Tetragonal Mg3CrO4F from first principles

The starting structure is that of Sr3AlO4F (I4/mcm), with Al replaced by Cr, and Sr replaced by Mg.

VASP relaxed the atoms and the lattice in PBE+U, with PBE PAW potentials (O, F, Mg, Cr_pv), a 520 eV cutoff, Gaussian smearing of 0.05 eV, U = 3.7 eV on Cr d and 5×5×5 k-points along the computed cell's own vectors. r2SCAN was run once at that geometry, with no U, from the same starting spins. Its potential for Cr has the 3p shell in the core. The spins are collinear and spin–orbit coupling is left out, so no moment has an orbital part. An atom's moment is the part within a sphere round it, so the atoms' moments needn't add up to the cell's. In a test, such moments on V to Ni lay typically 0.2 to 0.4 μB from measured ordered moments. In a test, a search of spin orders like the one below ended with antiparallel spins for three in four known antiferromagnets, and with parallel ones for seven in eight ferromagnets.

Computing times, on virtual CPUs of a shared Intel Xeon server
Method | k-points | Work | Runs | Total CPU time
PBE+U (VASP) | 5×5×5 | 1 cell of 18 atoms, relaxed | 5 | 46 min
r2SCAN (VASP) | 5×5×5 | 1 cell of 18 atoms, fixed geometry | 1 | 46 min
A total includes any relaxation, mostly from another method's geometry, and further runs for band edges, spin states, other properties or references, whose cells and meshes can differ.

A machine-learned potential finds that the relaxed structure, once disturbed, distorts and gains about 296 meV per atom or more. The PBE+U formation energy is against the pure elements, each relaxed by the same method but with no U on Cr. It includes the fitted corrections of Wang et al. (2021) that the Materials Project uses: −0.687 eV for each O, −0.462 eV for each F and −1.999 eV for each Cr. In a test on known compounds, such values lay typically 0.05 eV per atom from measured enthalpies, and over 0.18 in one case of ten. It doesn't show whether the crystal is stable against other compounds.

Net spin moment of the 18-atom cell: PBE+U gives 0.00 μB, r2SCAN gives 0.00 μB
Formation energy: PBE+U gives −2.504 eV/atom
Volume: PBE+U gives 10.49 Å³ per atom

In PBE+U the state given has antiparallel spins that cancel, and a gap at the computed k-points. Its spins started with sizes of 4 μB on Cr. The crystal was first relaxed from a start with parallel spins, and one other pattern of signs was then tried at that geometry. That lay 17 meV per atom of Cr below the first state, so it was relaxed in its turn and is the one given. The first had parallel spins, with a net moment of 6.00 μB for this cell. An order that wasn't tried may lie lower. The relaxation kept the symmetry of the atoms and their starting spins. Any distortions of under 0.02 Å were then averaged out.

The crystal is tetragonal (I4/mcm). Its 18-atom cell in extended XYZ format, in Å:
18
Lattice="-2.9311 2.9311 5.494 2.9311 -2.9311 5.494 2.9311 2.9311 -5.494" pbc="T T T"
O 1.984 -0.947 6.937
O 1.984 -0.947 4.051
O 0.947 3.878 -1.443
O 1.984 0.947 -1.443
O 0.947 1.984 4.051
O 0.947 1.984 6.937
O 1.984 0.947 1.443
O 0.947 3.878 1.443
F 0 0 5.494
F 0 0 0
Mg -1.004 1.928 5.494
Mg 1.004 1.928 0
Mg 1.928 1.004 5.494
Mg 3.935 1.004 0
Mg 0 0 2.747
Mg 0 0 8.241
Cr 0 2.931 2.747
Cr 2.931 0 2.747

Spin moments in μB, in the same order of atoms:
PBE+U: 0.00 0.00 0.00 0.00 0.00 0.00 0.00 0.00 0.00 0.00 0.00 0.00 0.00 0.00 0.00 0.00 2.79 −2.79
r2SCAN: 0.02 −0.02 −0.02 0.02 0.02 −0.02 −0.02 0.02 0.00 0.00 0.00 0.00 0.00 0.00 0.00 0.00 2.68 −2.68